Crystal record: AlNbAs2Br2 (Pm)

The starting structure is that of SnSe2 (P-3m1), with Se replaced by equal parts of As and Br and Sn replaced by equal parts of Al and Nb in one ordered arrangement.

VASP relaxed the cell in PBE+D3(BJ), with PBE PAW potentials (Al, As, Br, Nb_sv), a 450 eV cutoff, Gaussian smearing of 0.02 eV. That geometry also served for the hybrid HSE06@PBE (GPAW) and MS2 (GPAW). A copy was also relaxed with the machine-learned potential PET-MAD-S 1.6+D3(BJ).

Computing times, on virtual CPUs of a shared server
Method | k-points | One run
PBE+D3(BJ) (VASP) | 4×7×4 | not given
MS2 (GPAW) | 4×7×4 | 3.1 min on 2 CPUs
HSE06@PBE (GPAW) | 2×4×2 | 66 s on 2 CPUs
PET-MAD-S 1.6+D3(BJ) | n/a | under 1 s on 1 CPU
One run is the wall time to compute the 6-atom cell from scratch, at fixed geometry with those k-points, plus any analysis of its bands, orbitals and charges, which differs between methods.

The formation energy's elemental references include the Br2 molecule.

Band gap (eV): PBE+D3(BJ) gives 0.23, HSE06@PBE gives 0.74, MS2 gives 0.36
Formation energy (eV/atom): PBE+D3(BJ) gives −0.436, PET-MAD-S 1.6+D3(BJ) gives −0.581
Volume per atom (Å³): PBE+D3(BJ) gives 23.66, PET-MAD-S 1.6+D3(BJ) gives 24.63
Bulk modulus (GPa): PBE+D3(BJ) gives 21, PET-MAD-S 1.6+D3(BJ) gives 27
Harmonic-mean electron mass (m_e): MS2 gives 0.521
Harmonic-mean hole mass (m_e): MS2 gives 0.72
Shear modulus (GPa): PBE+D3(BJ) gives 11, PET-MAD-S 1.6+D3(BJ) gives 13

At 0 K, PBE+D3(BJ) finds no imaginary vibration at the zone centre.

Monoclinic, Pm (No. 6), with a = 6.238 Å, b = 3.575 Å, c = 6.383 Å, β = 94.3°
Al 1b (0.982, 1/2, 0.510)
As 1a (0.747, 0, 0.329), 1b (0.763, 1/2, 0.824)
Br 1b (0.280, 1/2, 0.153), 1a (0.261, 0, 0.649)
Nb 1a (0.967, 0, 0.035)

Nb has 3 As at 2.40 to 2.52 and 2 Br at 2.71 Å; Al has 3 As at 2.51 to 2.54 and 2 Br at 2.60 Å.